Orthorhombic Nb2W2C3N from first principles

This crystal was derived from TaWN2 (Pmm2; itself made from WN by substitution) by replacing 75% of the N by C in an ordered pattern, then replacing Ta by Nb.

The geometry is from PBE (GPAW, 850 eV cutoff) under symmetry constraints. Values from the machine-learned potential PET-OMat-S follow a separate relaxation.

Computing times, on virtual CPUs of a shared server
Method | k-points | One run
PBE (GPAW) | 10×10×10 | 3.7 min on 8 CPUs
LAK (VASP) | 10×10×10 | not given
PET-OMat-S | n/a | under 1 s on 1 CPU
One run is the wall time to compute the 8-atom cell from scratch, at fixed geometry with those k-points, plus any analysis of its bands, orbitals and charges, which differs between methods.

The density of states is a broadened average over interpolated bands, and can be 20% or more from the value at the Fermi level itself. The formation energy's elemental references include diamond-cubic C.

The crystal is orthorhombic (Fmm2). Its primitive cell in extended XYZ format, in Å:
8
Lattice="0.139 -4.1106 0 -4.113 0.0045 0 1.987 2.0531 -5.1329" pbc="T T T"
C -1.998 -2.043 -3.387
C 0.011 -0.01 -3.387
C -3.05 -1.024 -0.904
N -0.924 -3.082 -0.877
Nb -0.993 -1.027 -0.006
Nb -2.98 -3.08 -0.006
W 0.074 -2.051 -2.56
W -2.061 -0.002 -2.56

At 0 K, PET-OMat-S finds no imaginary vibration in a supercell of 64 atoms.

Formation energy (eV/atom): PBE gives −0.434, PET-OMat-S gives −0.424
Volume per atom (Å³): PBE gives 10.85, PET-OMat-S gives 10.99
Bulk modulus (GPa): PET-OMat-S gives 332
Density of states at E_F (states/eV per atom): PBE gives 0.39

It has no band gap in PBE, and the states at the Fermi level are mainly W d and Nb d.